Relaxed structures: Ni3Zn2Al

In Ni3Zn2Al, every Ni atom was replaced by Cu or Pt. Each began in the structure of Ni3Zn2Al, and the atoms and the lattice relaxed within its symmetry.

Pt3Zn2Al (P4/mmm), held on the lattice of Ni3Zn2Al, relaxed in PBE (Quantum ESPRESSO):
{"group": "P4/mmm", "cell": {"a": 2.769, "c": 9.451}, "sites": [["Al", "1d", 0.5, 0.5, 0.5], ["Pt", "1a", 0, 0, 0], ["Pt", "2g", 0, 0, 0.3382], ["Zn", "2h", 0.5, 0.5, 0.1658]]}
